Relaxed structures: BaTaS3

In BaTaS3, every Ta atom was replaced by Nb or Sn. Each began in the structure of BaTaS3, and the atoms and the lattice relaxed within its symmetry.

BaTaS3 (P63/mmc), relaxed in revPBE (SIESTA):
{"group": "P6_3/mmc", "cell": {"a": 7.013, "c": 5.774}, "sites": [["Ba", "2d", "1/3", "2/3", 0.75], ["S", "6h", 0.1684, 0.3367, 0.25], ["Ta", "2a", 0, 0, 0]]}

BaSnS3 (P63/mmc), unstable to distortion according to a learned potential, relaxed in PBEsol (our DFT code):
{"group": "P6_3/mmc", "cell": {"a": 6.813, "c": 6.236}, "sites": [["Ba", "2d", "1/3", "2/3", 0.75], ["S", "6h", 0.1706, 0.3411, 0.25], ["Sn", "2a", 0, 0, 0]]}

BaSnS3 (P63/mmc), unstable to distortion according to a learned potential, relaxed in revPBE (SIESTA):
{"group": "P6_3/mmc", "cell": {"a": 7.05, "c": 6.469}, "sites": [["Ba", "2d", "1/3", "2/3", 0.75], ["S", "6h", 0.1676, 0.3353, 0.25], ["Sn", "2a", 0, 0, 0]]}
